Crystal record: Mo2Se3Te (P2/m)

The starting structure is that of MoSe2 (P6_3/mmc), with 1/4 of the Se replaced by Te in one ordered arrangement.

Method
We optimised the atoms and lattice with plane-wave HSE06+D3 in VASP, keeping the symmetry. We then ran the hybrid HSE12s (VASP) on the result. For comparison we relaxed it with r2SCAN+D3(BJ) (VASP) and rev-vdW-DF2 (Quantum ESPRESSO).

Computing times, on virtual CPUs of a shared Intel Xeon server
Method | k-points | One run
HSE06+D3 (VASP) | 2×4×1 | not given
rev-vdW-DF2 (Quantum ESPRESSO) | 5×8×2 | 4.6 min on 8 CPUs
r2SCAN+D3(BJ) (VASP) | 5×8×2 | not given
GLLB-SC (GPAW) | 5×8×2 | not given
HSE12s (VASP) | 3×5×1 | not given
One run is the wall time to compute the 12-atom cell from scratch, at fixed geometry with those k-points, plus any analysis of its bands, orbitals and charges, which differs between methods. Semilocal runs correct the energies, forces and stresses of HSE06+D3 (VASP) for a coarse k-mesh, and a single run's time leaves them out.

Spin-orbit coupling is left out of the properties listed below, though the crystal holds Te. HSE06+D3 (VASP): In tests on layered crystals, this functional mostly had a layer's own lattice within 1%, but put the layers 2 to 3% too far apart. HSE12s is a refit of the screened hybrid HSE06, with more exact exchange of half the range. The HSE06+D3 k-mesh is coarse, which can put its gap about 0.1 eV off.

Structure
The crystal is monoclinic (P2/m). Its primitive cell in POSCAR format:
Mo2Se3Te
1.0
5.7346 0 0.0464
0 3.3178 0
0.1066 0 13.4323
Se Mo Te
6 4 2
Direct
0.3203 0 0.8632
0.1699 0.5 0.3787
0.3278 0 0.6185
0.6722 0 0.3815
0.8301 0.5 0.6213
0.6797 0 0.1368
0.1618 0.5 0.7415
0.3458 0 0.2591
0.6542 0 0.7409
0.8382 0.5 0.2585
0.1811 0.5 0.1199
0.8189 0.5 0.8801

Properties
Band gap (eV): HSE06+D3 gives 1.23, r2SCAN+D3(BJ) gives 0.78, HSE12s gives 1.13, rev-vdW-DF2 gives 0.62
Formation energy (eV/atom): r2SCAN+D3(BJ) gives −0.628, rev-vdW-DF2 gives −0.555
Volume per atom (Å³): HSE06+D3 gives 21.30, r2SCAN+D3(BJ) gives 21.71, rev-vdW-DF2 gives 21.84
Harmonic-mean electron mass (m_e): r2SCAN+D3(BJ) gives 0.603
Harmonic-mean hole mass (m_e): r2SCAN+D3(BJ) gives 1.12

In HSE06+D3 the gap is indirect; the valence edge is mainly Mo d and Se p.